Tetragonal SrPbCl4 from first principles

This crystal was derived from BaPbCl4 (P4/mmm) by replacing Ba by Sr.

How was it computed?
Structure relaxed by r2SCAN in our DFT code. Also run on that structure: the hybrid HSE06 (VASP) and the hybrid DD-RSH-CAM+SOC (our DFT code). Relaxed separately: PBEsol (our DFT code).

Computing times, on virtual CPUs of a shared AMD EPYC server
Method | k-points | One run
r2SCAN (our DFT code) | 5×5×4 | 18 s on 1 CPU
PBEsol (our DFT code) | 5×5×4 | 10 s on 1 CPU
r2SCAN-L (VASP) | 5×5×4 | not given
rSCAN (VASP) | 5×5×4 | not given
HSE06 (VASP) | 3×3×2 | not given
DD-RSH-CAM+SOC (our DFT code) | 3×3×2 | 3.6 min on 1 CPU
HSE06+BSE (VASP) | 6×6×4 | not given
One run is the wall time to compute the 6-atom cell from scratch, at fixed geometry with those k-points, plus any analysis of its bands, orbitals and charges, which differs between methods. One run of DD-RSH-CAM+SOC (our DFT code) leaves out the run for its permittivity. The time of a method with +BSE in its name includes its semilocal bands and screening, but not the run whose gap it borrows.

DD-RSH-CAM is a range-separated dielectric-dependent hybrid on PBE, with full exact exchange at short range and a share 1/ε∞ at long range. Its range is here the published mean, and isn't fitted. By the cell's electronic permittivity in r2SCAN, 1/ε∞ is 28.7%.

Where are the atoms?
The crystal is tetragonal (P4/mmm). Its primitive cell in fractional coordinates:
a, b, c = 4.948, 4.948, 6.998 Å; α, β, γ = 90°, 90°, 90°
Cl 0 0.5 0.2494
Cl 0 0.5 0.7506
Cl 0.5 0 0.2494
Cl 0.5 0 0.7506
Sr 0 0 0
Pb 0.5 0.5 0.5

Sr has 8 Cl at 3.03 Å; Pb has 8 Cl at 3.03 Å.

What does the calculation predict?
Property | Method and value
Band gap (eV) | r2SCAN gives 3.73, HSE06 gives 4.31, PBEsol gives 3.13, DD-RSH-CAM+SOC gives 5.01
Formation energy (eV/atom) | r2SCAN gives −2.122, PBEsol gives −1.890
Volume per atom (Å³) | r2SCAN gives 28.56, PBEsol gives 27.54
Mean static permittivity | PBEsol gives 17.5
Bulk modulus (GPa) | PBEsol gives 41
Harmonic-mean electron mass (m_e) | r2SCAN gives 0.449, PBEsol gives 0.422
Harmonic-mean hole mass (m_e) | r2SCAN gives 1.35, PBEsol gives 1.28
Long-wavelength refractive index | r2SCAN gives 1.87, PBEsol gives 1.96
Shear modulus (GPa) | PBEsol gives 14

In r2SCAN the gap is indirect; the valence edge is mainly Cl p; the conduction edge is mainly Pb p. Excitons were added by the Bethe-Salpeter equation (HSE06+BSE, in VASP), on PBEsol bands moved rigidly to the gap of HSE06. The equation's k-mesh and limited bands can put its refractive index 5% off, or 10% near the absorption edge. HSE06's gap is often 1 to 3 eV too narrow in a wide-gap crystal, and about 1 eV in a thin film, which puts the excitons too low by as much, and an index up to 15% too high. In HSE06+BSE, the mean refractive index at 589 nm is 2.17.

What is known of its stability?
At 0 K, r2SCAN finds no imaginary vibration at the zone centre, though the machine-learned potential SevenNet-0 finds a vibration that is very soft or unstable.